Relaxed structures: Pb7SnS8

One point defect at a time was put into Pb7SnS8: Pb vacancy (site 1 of 4); S-on-Pb antisite (site 4 of 4). The perfect cell has 32 atoms. Its lattice was held, and the atoms relaxed.

Pb7SnS8 (P4/mmm), relaxed in AM05 (VASP):
{"group": "P4/mmm", "cell": {"a": 5.896, "c": 11.792}, "sites": [["Pb", "1b", 0, 0, 0.5], ["Pb", "1c", 0.5, 0.5, 0], ["Pb", "1d", 0.5, 0.5, 0.5], ["Pb", "4i", 0, 0.5, 0.2492], ["S", "2e", 0, 0.5, 0.5], ["S", "2f", 0, 0.5, 0], ["S", "2g", 0, 0, 0.2455], ["S", "2h", 0.5, 0.5, 0.2499], ["Sn", "1a", 0, 0, 0]]}

Pb7SnS8 (P4/mmm), relaxed in BEEF-vdW (VASP):
{"group": "P4/mmm", "cell": {"a": 6.044, "c": 12.086}, "sites": [["Pb", "1b", 0, 0, 0.5], ["Pb", "1c", 0.5, 0.5, 0], ["Pb", "1d", 0.5, 0.5, 0.5], ["Pb", "4i", 0, 0.5, 0.2491], ["S", "2e", 0, 0.5, 0.5], ["S", "2f", 0, 0.5, 0], ["S", "2g", 0, 0, 0.2461], ["S", "2h", 0.5, 0.5, 0.2499], ["Sn", "1a", 0, 0, 0]]}

Pb7SnS8 (P4/mmm), relaxed in r2SCAN+rVV10 (our DFT code):
{"group": "P4/mmm", "cell": {"a": 5.929, "c": 11.856}, "sites": [["Pb", "1b", 0, 0, 0.5], ["Pb", "1c", 0.5, 0.5, 0], ["Pb", "1d", 0.5, 0.5, 0.5], ["Pb", "4i", 0, 0.5, 0.2491], ["S", "2e", 0, 0.5, 0.5], ["S", "2f", 0, 0.5, 0], ["S", "2g", 0, 0, 0.2457], ["S", "2h", 0.5, 0.5, 0.2499], ["Sn", "1a", 0, 0, 0]]}

Pb7SnS8 (P4/mmm), relaxed in HSE06 (our DFT code):
{"group": "P4/mmm", "cell": {"a": 5.958, "c": 11.915}, "sites": [["Pb", "1b", 0, 0, 0.5], ["Pb", "1c", 0.5, 0.5, 0], ["Pb", "1d", 0.5, 0.5, 0.5], ["Pb", "4i", 0, 0.5, 0.249], ["S", "2e", 0, 0.5, 0.5], ["S", "2f", 0, 0.5, 0], ["S", "2g", 0, 0, 0.246], ["S", "2h", 0.5, 0.5, 0.2498], ["Sn", "1a", 0, 0, 0]]}

Pb7SnS8 (P4/mmm), relaxed in PBEsol0 (our DFT code):
{"group": "P4/mmm", "cell": {"a": 5.895, "c": 11.786}, "sites": [["Pb", "1b", 0, 0, 0.5], ["Pb", "1c", 0.5, 0.5, 0], ["Pb", "1d", 0.5, 0.5, 0.5], ["Pb", "4i", 0, 0.5, 0.249], ["S", "2e", 0, 0.5, 0.5], ["S", "2f", 0, 0.5, 0], ["S", "2g", 0, 0, 0.2465], ["S", "2h", 0.5, 0.5, 0.2498], ["Sn", "1a", 0, 0, 0]]}

Pb7SnS8 (P4/mmm), relaxed in LDA (SIESTA):
{"group": "P4/mmm", "cell": {"a": 5.867, "c": 11.734}, "sites": [["Pb", "1b", 0, 0, 0.5], ["Pb", "1c", 0.5, 0.5, 0], ["Pb", "1d", 0.5, 0.5, 0.5], ["Pb", "4i", 0, 0.5, 0.2494], ["S", "2e", 0, 0.5, 0.5], ["S", "2f", 0, 0.5, 0], ["S", "2g", 0, 0, 0.2458], ["S", "2h", 0.5, 0.5, 0.25], ["Sn", "1a", 0, 0, 0]]}

A neutral Pb vacancy (site 1 of 4) in Pb7SnS8 (P4/mmm), 32-atom cell, relaxed in r2SCAN (our DFT code) (doubtful: a reported test of magnetic order or of stability may not show what is said of it):
{"group": "I4/mmm", "cell": {"a": 8.431, "c": 23.842}, "sites": [["Pb", "2b", 0, 0, 0.5], ["Pb", "4d", 0, 0.5, 0.25], ["Pb", "4e", 0, 0, 0.2493], ["Pb", "16m", 0.2466, 0.2466, 0.1214], ["S", "4e", 0, 0, 0.13], ["S", "4e", 0, 0, 0.3763], ["S", "8f", 0.25, 0.25, 0.25], ["S", "8g", 0, 0.5, 0.1195], ["S", "8h", 0.2478, 0.2478, 0.5], ["Sn", "4c", 0, 0.5, 0]]}

A neutral Pb vacancy (site 1 of 4) in Pb7SnS8 (P4/mmm), 32-atom cell, relaxed in PBEsol (our DFT code) (doubtful: a reported test of magnetic order or of stability may not show what is said of it):
{"group": "I4/mmm", "cell": {"a": 8.326, "c": 23.549}, "sites": [["Pb", "2b", 0, 0, 0.5], ["Pb", "4d", 0, 0.5, 0.25], ["Pb", "4e", 0, 0, 0.2494], ["Pb", "16m", 0.2469, 0.2469, 0.1217], ["S", "4e", 0, 0, 0.1294], ["S", "4e", 0, 0, 0.3758], ["S", "8f", 0.25, 0.25, 0.25], ["S", "8g", 0, 0.5, 0.1204], ["S", "8h", 0.2484, 0.2484, 0.5], ["Sn", "4c", 0, 0.5, 0]]}

A neutral Pb vacancy (site 1 of 4) in Pb7SnS8 (P4/mmm), 32-atom cell, relaxed in AM05 (VASP) (doubtful: a reported test of magnetic order or of stability may not show what is said of it):
{"group": "I4/mmm", "cell": {"a": 8.339, "c": 23.585}, "sites": [["Pb", "2b", 0, 0, 0.5], ["Pb", "4d", 0, 0.5, 0.25], ["Pb", "4e", 0, 0, 0.2494], ["Pb", "16m", 0.247, 0.247, 0.1218], ["S", "4e", 0, 0, 0.1297], ["S", "4e", 0, 0, 0.376], ["S", "8f", 0.25, 0.25, 0.25], ["S", "8g", 0, 0.5, 0.1204], ["S", "8h", 0.2474, 0.2474, 0.5], ["Sn", "4c", 0, 0.5, 0]]}

A neutral Pb vacancy (site 1 of 4) in Pb7SnS8 (P4/mmm), 32-atom cell, relaxed in BEEF-vdW (VASP) (doubtful: a reported test of magnetic order or of stability may not show what is said of it):
{"group": "I4/mmm", "cell": {"a": 8.548, "c": 24.172}, "sites": [["Pb", "2b", 0, 0, 0.5], ["Pb", "4d", 0, 0.5, 0.25], ["Pb", "4e", 0, 0, 0.249], ["Pb", "16m", 0.2468, 0.2468, 0.1216], ["S", "4e", 0, 0, 0.1302], ["S", "4e", 0, 0, 0.3765], ["S", "8f", 0.25, 0.25, 0.25], ["S", "8g", 0, 0.5, 0.1207], ["S", "8h", 0.2467, 0.2467, 0.5], ["Sn", "4c", 0, 0.5, 0]]}

A neutral Pb vacancy (site 1 of 4) in Pb7SnS8 (P4/mmm), 32-atom cell, relaxed in r2SCAN+rVV10 (our DFT code) (doubtful: a reported test of magnetic order or of stability may not show what is said of it):
{"group": "I4/mmm", "cell": {"a": 8.385, "c": 23.712}, "sites": [["Pb", "2b", 0, 0, 0.5], ["Pb", "4d", 0, 0.5, 0.25], ["Pb", "4e", 0, 0, 0.2493], ["Pb", "16m", 0.2466, 0.2466, 0.1215], ["S", "4e", 0, 0, 0.1292], ["S", "4e", 0, 0, 0.376], ["S", "8f", 0.25, 0.25, 0.25], ["S", "8g", 0, 0.5, 0.1198], ["S", "8h", 0.2489, 0.2489, 0.5], ["Sn", "4c", 0, 0.5, 0]]}

A neutral Pb vacancy (site 1 of 4) in Pb7SnS8 (P4/mmm), 32-atom cell, relaxed in HSE06 (our DFT code) (doubtful: a reported test of magnetic order or of stability may not show what is said of it):
{"group": "I4/mmm", "cell": {"a": 8.426, "c": 23.829}, "sites": [["Pb", "2b", 0, 0, 0.5], ["Pb", "4d", 0, 0.5, 0.25], ["Pb", "4e", 0, 0, 0.2493], ["Pb", "16m", 0.2468, 0.2468, 0.1214], ["S", "4e", 0, 0, 0.1308], ["S", "4e", 0, 0, 0.3764], ["S", "8f", 0.25, 0.25, 0.25], ["S", "8g", 0, 0.5, 0.1195], ["S", "8h", 0.2477, 0.2477, 0.5], ["Sn", "4c", 0, 0.5, 0]]}

A neutral Pb vacancy (site 1 of 4) in Pb7SnS8 (P4/mmm), 32-atom cell, relaxed in LDA (SIESTA) (doubtful: a reported test of magnetic order or of stability may not show what is said of it):
{"group": "I4/mmm", "cell": {"a": 8.297, "c": 23.468}, "sites": [["Pb", "2b", 0, 0, 0.5], ["Pb", "4d", 0, 0.5, 0.25], ["Pb", "4e", 0, 0, 0.2494], ["Pb", "16m", 0.2473, 0.2473, 0.1224], ["S", "4e", 0, 0, 0.1291], ["S", "4e", 0, 0, 0.3758], ["S", "8f", 0.25, 0.25, 0.25], ["S", "8g", 0, 0.5, 0.1215], ["S", "8h", 0.2478, 0.2478, 0.5], ["Sn", "4c", 0, 0.5, 0]]}

A neutral S-on-Pb antisite (site 4 of 4) in Pb7SnS8 (P4/mmm), 32-atom cell, spin-polarized, relaxed in r2SCAN (our DFT code) (doubtful: the cell's symmetry or starting geometry may have kept it from a lower structure):
{"group": "I4/mmm", "cell": {"a": 8.431, "c": 23.842}, "sites": [["Pb", "2a", 0, 0, 0], ["Pb", "4c", 0, 0.5, 0], ["Pb", "4e", 0, 0, 0.2502], ["Pb", "16m", 0.2479, 0.2479, 0.3762], ["S", "2b", 0, 0, 0.5], ["S", "4e", 0, 0, 0.124], ["S", "4e", 0, 0, 0.3712], ["S", "8f", 0.25, 0.25, 0.25], ["S", "8g", 0, 0.5, 0.1278], ["S", "8h", 0.2448, 0.2448, 0], ["Sn", "4d", 0, 0.5, 0.25]]}

A neutral S-on-Pb antisite (site 4 of 4) in Pb7SnS8 (P4/mmm), 32-atom cell, spin-polarized, relaxed in PBEsol (our DFT code) (doubtful):
{"group": "I4/mmm", "cell": {"a": 8.326, "c": 23.549}, "sites": [["Pb", "2a", 0, 0, 0], ["Pb", "4c", 0, 0.5, 0], ["Pb", "4e", 0, 0, 0.251], ["Pb", "16m", 0.248, 0.248, 0.376], ["S", "2b", 0, 0, 0.5], ["S", "4e", 0, 0, 0.125], ["S", "4e", 0, 0, 0.3729], ["S", "8f", 0.25, 0.25, 0.25], ["S", "8g", 0, 0.5, 0.128], ["S", "8h", 0.2482, 0.2482, 0], ["Sn", "4d", 0, 0.5, 0.25]]}

A neutral S-on-Pb antisite (site 4 of 4) in Pb7SnS8 (P4/mmm), 32-atom cell, spin-polarized, relaxed in AM05 (VASP) (doubtful):
{"group": "I4/mmm", "cell": {"a": 8.339, "c": 23.585}, "sites": [["Pb", "2a", 0, 0, 0], ["Pb", "4c", 0, 0.5, 0], ["Pb", "4e", 0, 0, 0.2509], ["Pb", "16m", 0.2482, 0.2482, 0.3759], ["S", "2b", 0, 0, 0.5], ["S", "4e", 0, 0, 0.1243], ["S", "4e", 0, 0, 0.3719], ["S", "8f", 0.25, 0.25, 0.25], ["S", "8g", 0, 0.5, 0.1277], ["S", "8h", 0.2468, 0.2468, 0], ["Sn", "4d", 0, 0.5, 0.25]]}

A neutral S-on-Pb antisite (site 4 of 4) in Pb7SnS8 (P4/mmm), 32-atom cell, spin-polarized, relaxed in BEEF-vdW (VASP) (doubtful: the cell's symmetry or starting geometry may have kept it from a lower structure):
{"group": "I4/mmm", "cell": {"a": 8.548, "c": 24.172}, "sites": [["Pb", "2a", 0, 0, 0], ["Pb", "4c", 0, 0.5, 0], ["Pb", "4e", 0, 0, 0.2501], ["Pb", "16m", 0.2478, 0.2478, 0.3756], ["S", "2b", 0, 0, 0.5], ["S", "4e", 0, 0, 0.1235], ["S", "4e", 0, 0, 0.3702], ["S", "8f", 0.25, 0.25, 0.25], ["S", "8g", 0, 0.5, 0.1275], ["S", "8h", 0.2434, 0.2434, 0], ["Sn", "4d", 0, 0.5, 0.25]]}

A neutral S-on-Pb antisite (site 4 of 4) in Pb7SnS8 (P4/mmm), 32-atom cell, spin-polarized, relaxed in r2SCAN+rVV10 (our DFT code) (doubtful: the cell's symmetry or starting geometry may have kept it from a lower structure):
{"group": "I4/mmm", "cell": {"a": 8.385, "c": 23.712}, "sites": [["Pb", "2a", 0, 0, 0], ["Pb", "4c", 0, 0.5, 0], ["Pb", "4e", 0, 0, 0.2503], ["Pb", "16m", 0.2479, 0.2479, 0.3764], ["S", "2b", 0, 0, 0.5], ["S", "4e", 0, 0, 0.1239], ["S", "4e", 0, 0, 0.3716], ["S", "8f", 0.25, 0.25, 0.25], ["S", "8g", 0, 0.5, 0.1276], ["S", "8h", 0.2457, 0.2457, 0], ["Sn", "4d", 0, 0.5, 0.25]]}

A neutral S-on-Pb antisite (site 4 of 4) in Pb7SnS8 (P4/mmm), 32-atom cell, spin-polarized, relaxed in LDA (SIESTA) (doubtful):
{"group": "I4/mmm", "cell": {"a": 8.297, "c": 23.468}, "sites": [["Pb", "2a", 0, 0, 0], ["Pb", "4c", 0, 0.5, 0], ["Pb", "4e", 0, 0, 0.2468], ["Pb", "16m", 0.2452, 0.2452, 0.375], ["S", "2b", 0, 0, 0.5], ["S", "4e", 0, 0, 0.12], ["S", "4e", 0, 0, 0.3644], ["S", "8f", 0.25, 0.25, 0.25], ["S", "8g", 0, 0.5, 0.1275], ["S", "8h", 0.2159, 0.2159, 0.5], ["Sn", "4d", 0, 0.5, 0.25]]}
